Relaxed structures: Ca2Ag2Al

In Ca2Ag2Al, every Ca atom was replaced by La or Eu. Each began in the structure of Ca2Ag2Al, and the atoms and the lattice relaxed within its symmetry.

Ca2Ag2Al (Immm), relaxed in PBEsol (our DFT code):
{"group": "Immm", "cell": {"a": 4.432, "b": 5.776, "c": 9.103}, "sites": [["Ag", "4g", 0, 0.2578, 0], ["Al", "2b", 0, 0.5, 0.5], ["Ca", "4i", 0, 0, 0.3022]]}

Ca2Ag2Al (Immm), relaxed in BEEF-vdW (VASP):
{"group": "Immm", "cell": {"a": 4.514, "b": 6.01, "c": 9.242}, "sites": [["Ag", "4g", 0, 0.2601, 0], ["Al", "2b", 0, 0.5, 0.5], ["Ca", "4i", 0, 0, 0.3005]]}

Ca2Ag2Al (Immm), relaxed in HISS (our DFT code):
{"group": "Immm", "cell": {"a": 4.555, "b": 5.866, "c": 9.258}, "sites": [["Ag", "4g", 0, 0.2533, 0], ["Al", "2b", 0, 0.5, 0.5], ["Ca", "4i", 0, 0, 0.3036]]}

Ca2Ag2Al (Immm), relaxed in LDA (CP2K):
{"group": "Immm", "cell": {"a": 4.379, "b": 5.718, "c": 8.975}, "sites": [["Ag", "4g", 0, 0.2575, 0], ["Al", "2b", 0, 0.5, 0.5], ["Ca", "4i", 0, 0, 0.302]]}

La2Ag2Al (Immm), relaxed in BEEF-vdW (VASP):
{"group": "Immm", "cell": {"a": 4.652, "b": 6.148, "c": 9.211}, "sites": [["Ag", "4g", 0, 0.2641, 0], ["Al", "2b", 0, 0.5, 0.5], ["La", "4i", 0, 0, 0.2975]]}

La2Ag2Al (Immm), relaxed in r2SCAN (our DFT code):
{"group": "Immm", "cell": {"a": 4.609, "b": 6.007, "c": 9.24}, "sites": [["Ag", "4g", 0, 0.2615, 0], ["Al", "2b", 0, 0.5, 0.5], ["La", "4i", 0, 0, 0.2989]]}

La2Ag2Al (Immm), relaxed in HISS (our DFT code):
{"group": "Immm", "cell": {"a": 4.692, "b": 6.124, "c": 9.057}, "sites": [["Ag", "4g", 0, 0.2645, 0], ["Al", "2b", 0, 0.5, 0.5], ["La", "4i", 0, 0, 0.2983]]}

La2Ag2Al (Immm), relaxed in HSE06 (our DFT code):
{"group": "Immm", "cell": {"a": 4.674, "b": 6.129, "c": 9.031}, "sites": [["Ag", "4g", 0, 0.2652, 0], ["Al", "2b", 0, 0.5, 0.5], ["La", "4i", 0, 0, 0.2979]]}

La2Ag2Al (Immm), relaxed in LDA (CP2K):
{"group": "Immm", "cell": {"a": 4.45, "b": 5.856, "c": 9.252}, "sites": [["Ag", "4g", 0, 0.2588, 0], ["Al", "2b", 0, 0.5, 0.5], ["La", "4i", 0, 0, 0.2994]]}

Eu2Ag2Al (Immm), spin-polarized, relaxed in BEEF-vdW (VASP):
{"group": "Immm", "cell": {"a": 4.616, "b": 6.035, "c": 9.474}, "sites": [["Ag", "4g", 0, 0.2584, 0], ["Al", "2b", 0, 0.5, 0.5], ["Eu", "4i", 0, 0, 0.3]]}

Eu2Ag2Al (Immm), spin-polarized, relaxed in r2SCAN (our DFT code):
{"group": "Immm", "cell": {"a": 4.584, "b": 5.865, "c": 9.411}, "sites": [["Ag", "4g", 0, 0.256, 0], ["Al", "2b", 0, 0.5, 0.5], ["Eu", "4i", 0, 0, 0.3011]]}

Eu2Ag2Al (Immm), spin-polarized, relaxed in HISS (our DFT code):
{"group": "Immm", "cell": {"a": 4.691, "b": 5.941, "c": 9.686}, "sites": [["Ag", "4g", 0, 0.2503, 0], ["Al", "2b", 0, 0.5, 0.5], ["Eu", "4i", 0, 0, 0.3035]]}

Eu2Ag2Al (Immm), spin-polarized, relaxed in HSE06 (our DFT code):
{"group": "Immm", "cell": {"a": 4.672, "b": 5.941, "c": 9.673}, "sites": [["Ag", "4g", 0, 0.2512, 0], ["Al", "2b", 0, 0.5, 0.5], ["Eu", "4i", 0, 0, 0.3033]]}

La2Ag2Al (Immm), held on the lattice of Ca2Ag2Al, relaxed in PBEsol (our DFT code):
{"group": "Immm", "cell": {"a": 4.431, "b": 5.776, "c": 9.103}, "sites": [["Ag", "4g", 0, 0.2601, 0], ["Al", "2b", 0, 0.5, 0.5], ["La", "4i", 0, 0, 0.2986]]}

La2Ag2Al (Immm), held on the lattice of Ca2Ag2Al, relaxed in BEEF-vdW (VASP):
{"group": "Immm", "cell": {"a": 4.513, "b": 6.011, "c": 9.243}, "sites": [["Ag", "4g", 0, 0.2622, 0], ["Al", "2b", 0, 0.5, 0.5], ["La", "4i", 0, 0, 0.2975]]}

La2Ag2Al (Immm), held on the lattice of Ca2Ag2Al, relaxed in r2SCAN (our DFT code):
{"group": "Immm", "cell": {"a": 4.483, "b": 5.828, "c": 9.166}, "sites": [["Ag", "4g", 0, 0.2603, 0], ["Al", "2b", 0, 0.5, 0.5], ["La", "4i", 0, 0, 0.2985]]}

La2Ag2Al (Immm), held on the lattice of Ca2Ag2Al, relaxed in HISS (our DFT code):
{"group": "Immm", "cell": {"a": 4.556, "b": 5.866, "c": 9.259}, "sites": [["Ag", "4g", 0, 0.2581, 0], ["Al", "2b", 0, 0.5, 0.5], ["La", "4i", 0, 0, 0.3013]]}

La2Ag2Al (Immm), held on the lattice of Ca2Ag2Al, relaxed in HSE06 (our DFT code):
{"group": "Immm", "cell": {"a": 4.535, "b": 5.867, "c": 9.246}, "sites": [["Ag", "4g", 0, 0.2587, 0], ["Al", "2b", 0, 0.5, 0.5], ["La", "4i", 0, 0, 0.3007]]}
